Relaxed structures: Cs2MnTe2

In Cs2MnTe2, one Cs atom in 12 was replaced by K, Rb or Ba. All runs used one cell of 30 atoms, in which the atoms and the lattice relaxed.

Cs2MnTe2 (C2/c), spin-polarized, relaxed in r2SCAN:
{"group": "C2/c", "cell": {"a": 10.748, "b": 15.412, "c": 7.163, "beta": 131.68}, "sites": [["Cs", "8f", 0.171, 0.3545, 0.6713], ["Mn", "4e", 0, 0, 0.25], ["Te", "8f", 0.1811, 0.0991, 0.6808]]}

Cs2MnTe2 (C2/c), spin-polarized, relaxed in PBE:
{"group": "C2/c", "cell": {"a": 10.765, "b": 15.46, "c": 7.12, "beta": 131.29}, "sites": [["Cs", "8f", 0.1739, 0.3553, 0.6741], ["Mn", "4e", 0, 0, 0.25], ["Te", "8f", 0.1787, 0.0981, 0.6785]]}

K substituting for Cs in Cs2MnTe2 (C2/c), 1 in 12, spin-polarized, relaxed in r2SCAN:
30
Lattice="3.991 7.6603 3.561 3.9991 -7.6682 3.5691 8.0112 0.0034 -14.2838" pbc="T T T"
Mn 8.03 0.014 -12.507
Te 9.499 1.559 -10.765
Cs 10.69 -2.216 -10.715
Mn 8.033 0.043 -8.959
Cs 9.369 -5.406 -7.16
Te 9.471 -1.482 -7.156
Te 14.574 1.52 -7.173
Te 6.572 1.563 -7.165
Te 10.564 6.163 -7.159
Cs 13.372 -2.237 -7.147
Cs 10.653 2.259 -7.148
Mn 8.003 0.032 -5.364
Cs 10.636 -2.199 -3.578
Te 6.552 -1.514 -3.591
Te 9.428 1.56 -3.556
Cs 5.338 2.245 -3.552
Cs 9.364 5.467 -3.596
Cs 6.637 -5.427 -3.549
Mn 7.969 0.015 -1.779
Te 5.452 -6.161 0.033
Cs 5.372 -2.272 -0.004
Te 1.516 -1.484 0.013
Te 9.455 -1.5 -0.012
Te 6.452 1.466 0.028
K 2.442 2.086 -0.012
Cs 6.628 5.376 -0.012
Mn 7.977 -0.037 1.803
Te 6.613 -1.679 3.574
Cs 5.361 2.232 3.559
Mn 7.998 -0.054 5.342

K substituting for Cs in Cs2MnTe2 (C2/c), 1 in 12, spin-polarized, relaxed in PBE:
30
Lattice="4.0178 7.6822 3.5408 4.0383 -7.6948 3.545 8.0771 -0.0066 -14.1948" pbc="T T T"
Mn 8.093 0.005 -12.43
Cs 10.751 -2.221 -10.651
Te 9.554 1.54 -10.697
Mn 8.097 0.032 -8.903
Cs 9.476 -5.449 -7.115
Cs 13.504 -2.246 -7.105
Te 9.529 -1.485 -7.113
Te 6.647 1.542 -7.117
Te 14.709 1.499 -7.129
Cs 10.716 2.243 -7.104
Te 10.663 6.185 -7.113
Mn 8.072 0.02 -5.329
Cs 10.703 -2.21 -3.557
Te 6.63 -1.513 -3.564
Cs 9.458 5.482 -3.568
Cs 6.68 -5.462 -3.531
Te 9.497 1.536 -3.537
Cs 5.4 2.223 -3.519
Mn 8.05 0.003 -1.768
Te 5.49 -6.192 0.032
Cs 5.435 -2.261 -0.002
Te 1.502 -1.477 0.011
Te 9.519 -1.506 -0.007
Te 6.558 1.459 0.025
K 2.402 2.095 -0.013
Cs 6.653 5.403 -0.007
Mn 8.056 -0.039 1.795
Cs 5.412 2.212 3.524
Te 6.678 -1.655 3.551
Mn 8.065 -0.051 5.308

Rb substituting for Cs in Cs2MnTe2 (C2/c), 1 in 12, spin-polarized, relaxed in r2SCAN:
30
Lattice="4.0008 7.6807 3.5699 3.9971 -7.6804 3.5734 8.0177 0.0052 -14.3088" pbc="T T T"
Mn 8.03 0.012 -12.526
Te 9.49 1.55 -10.761
Cs 10.679 -2.224 -10.732
Mn 8.029 0.029 -8.962
Cs 9.375 -5.423 -7.169
Cs 13.385 -2.233 -7.159
Te 9.472 -1.495 -7.163
Te 14.578 1.529 -7.176
Te 6.57 1.552 -7.17
Cs 10.654 2.258 -7.158
Te 10.574 6.175 -7.166
Mn 8.008 0.023 -5.372
Cs 6.635 -5.438 -3.567
Cs 10.643 -2.21 -3.584
Te 6.556 -1.515 -3.592
Te 9.44 1.553 -3.569
Cs 5.356 2.25 -3.573
Cs 9.378 5.472 -3.596
Mn 7.983 0.015 -1.787
Te 5.449 -6.165 0.015
Cs 5.372 -2.258 -0.005
Te 1.49 -1.506 0.009
Te 9.458 -1.503 -0.012
Te 6.485 1.493 0.014
Rb 2.549 2.157 -0.009
Cs 6.638 5.414 -0.009
Mn 7.989 -0.017 1.795
Te 6.595 -1.617 3.576
Cs 5.368 2.235 3.572
Mn 8.006 -0.028 5.356

Rb substituting for Cs in Cs2MnTe2 (C2/c), 1 in 12, spin-polarized, relaxed in PBE:
30
Lattice="4.0278 7.7041 3.5495 4.0316 -7.7069 3.5513 8.0796 -0.0003 -14.2241" pbc="T T T"
Mn 8.092 0.007 -12.452
Cs 10.736 -2.225 -10.67
Te 9.542 1.534 -10.695
Mn 8.09 0.022 -8.909
Cs 9.474 -5.462 -7.126
Cs 13.511 -2.236 -7.119
Te 9.524 -1.494 -7.121
Te 6.64 1.535 -7.126
Te 14.708 1.512 -7.133
Cs 10.713 2.245 -7.116
Te 10.672 6.202 -7.124
Mn 8.071 0.015 -5.34
Cs 10.703 -2.215 -3.563
Te 6.628 -1.511 -3.568
Te 9.498 1.534 -3.55
Cs 9.468 5.492 -3.572
Cs 6.669 -5.471 -3.549
Cs 5.417 2.235 -3.548
Mn 8.051 0.008 -1.777
Te 5.478 -6.198 0.013
Cs 5.433 -2.251 -0.003
Te 1.478 -1.497 0.007
Te 9.511 -1.502 -0.009
Te 6.571 1.485 0.011
Rb 2.539 2.16 -0.008
Cs 6.661 5.444 -0.007
Mn 8.056 -0.018 1.785
Cs 5.424 2.223 3.545
Te 6.66 -1.596 3.555
Mn 8.068 -0.024 5.324

Ba substituting for Cs in Cs2MnTe2 (C2/c), 1 in 12, spin-polarized, relaxed in r2SCAN:
30
Lattice="3.9178 7.6189 3.5457 4.0089 -7.681 3.5771 7.9639 -0.0183 -14.2872" pbc="T T T"
Mn 7.999 -0.035 -12.48
Te 9.503 1.568 -10.807
Cs 10.638 -2.21 -10.707
Mn 8.012 0.064 -8.986
Cs 9.37 -5.405 -7.184
Te 9.426 -1.463 -7.162
Te 14.58 1.47 -7.198
Te 6.561 1.596 -7.191
Te 10.446 6.129 -7.154
Cs 13.284 -2.265 -7.118
Cs 10.62 2.255 -7.139
Mn 7.949 0.043 -5.373
Cs 10.553 -2.19 -3.581
Te 6.494 -1.521 -3.622
Cs 5.312 2.25 -3.581
Cs 9.252 5.457 -3.626
Cs 6.645 -5.436 -3.531
Te 9.331 1.567 -3.526
Mn 7.855 -0.001 -1.771
Te 5.47 -6.232 0.043
Cs 5.344 -2.381 -0.044
Te 1.568 -1.484 0.027
Te 9.359 -1.515 -0.025
Ba 2.261 1.934 -0.041
Cs 6.539 5.267 -0.044
Te 6.241 1.35 0.059
Mn 7.857 -0.137 1.824
Te 6.585 -1.901 3.569
Cs 5.37 2.234 3.607
Mn 7.935 -0.214 5.296

Ba substituting for Cs in Cs2MnTe2 (C2/c), 1 in 12, spin-polarized, relaxed in PBE:
30
Lattice="3.948 7.6432 3.5303 4.044 -7.7037 3.5533 8.0261 -0.0282 -14.2049" pbc="T T T"
Mn 8.058 -0.045 -12.397
Te 9.559 1.551 -10.748
Cs 10.703 -2.213 -10.648
Mn 8.075 0.05 -8.937
Te 14.715 1.455 -7.158
Cs 9.468 -5.449 -7.142
Cs 13.403 -2.26 -7.078
Te 9.482 -1.466 -7.123
Te 6.631 1.569 -7.148
Cs 10.663 2.244 -7.098
Te 10.544 6.147 -7.106
Mn 8.016 0.029 -5.339
Cs 10.615 -2.202 -3.557
Te 6.571 -1.522 -3.593
Cs 9.35 5.47 -3.594
Cs 6.678 -5.472 -3.519
Te 9.396 1.543 -3.51
Cs 5.379 2.23 -3.548
Mn 7.936 -0.011 -1.758
Te 5.506 -6.253 0.047
Cs 5.404 -2.358 -0.04
Te 1.565 -1.46 0.02
Te 9.423 -1.517 -0.017
Ba 2.205 1.937 -0.04
Cs 6.572 5.303 -0.038
Te 6.351 1.352 0.059
Mn 7.938 -0.13 1.82
Te 6.646 -1.876 3.544
Cs 5.42 2.225 3.575
Mn 7.998 -0.202 5.252
